Relaxed structures: InSb

Hydrostatic pressure was applied to InSb. The atoms and the lattice relaxed at each pressure.

InSb (Cmcm), at 1 GPa, relaxed in r2SCAN (VASP):
{"group": "Cmcm", "cell": {"a": 6.047, "b": 6.139, "c": 18.15}, "sites": [["In", "4c", 0, 0.06, 0.75], ["In", "8f", 0, 0.4481, 0.5882], ["Sb", "4c", 0, 0.4439, 0.25], ["Sb", "8f", 0, 0.052, 0.0765]]}

InSb (Cmcm), at 1 GPa, relaxed in PBEsol (VASP):
{"group": "Cmcm", "cell": {"a": 5.989, "b": 6.211, "c": 17.095}, "sites": [["In", "4c", 0, 0.0706, 0.75], ["In", "8f", 0, 0.3929, 0.5858], ["Sb", "4c", 0, 0.432, 0.25], ["Sb", "8f", 0, 0.1089, 0.0772]]}

InSb (Cmcm), at 2 GPa, relaxed in r2SCAN (VASP):
{"group": "Cmcm", "cell": {"a": 6.009, "b": 6.197, "c": 17.463}, "sites": [["In", "4c", 0, 0.046, 0.75], ["In", "8f", 0, 0.4048, 0.5862], ["Sb", "4c", 0, 0.4566, 0.25], ["Sb", "8f", 0, 0.0974, 0.0757]]}

InSb (Cmcm), at 2 GPa, relaxed in PBEsol (VASP):
{"group": "Cmcm", "cell": {"a": 5.946, "b": 6.302, "c": 16.528}, "sites": [["In", "4c", 0, 0.0984, 0.75], ["In", "8f", 0, 0.3781, 0.5837], ["Sb", "4c", 0, 0.4065, 0.25], ["Sb", "8f", 0, 0.1213, 0.0808]]}

InSb (Cmcm), at 4 GPa, relaxed in r2SCAN (VASP):
{"group": "Cmcm", "cell": {"a": 5.953, "b": 6.152, "c": 17.151}, "sites": [["In", "4c", 0, 0.0547, 0.75], ["In", "8f", 0, 0.3987, 0.5858], ["Sb", "4c", 0, 0.4489, 0.25], ["Sb", "8f", 0, 0.1033, 0.0765]]}

InSb (Cmcm), at 4 GPa, relaxed in PBEsol (VASP):
{"group": "Cmcm", "cell": {"a": 5.889, "b": 6.251, "c": 16.343}, "sites": [["In", "4c", 0, 0.1047, 0.75], ["In", "8f", 0, 0.3768, 0.5831], ["Sb", "4c", 0, 0.4022, 0.25], ["Sb", "8f", 0, 0.1221, 0.0818]]}
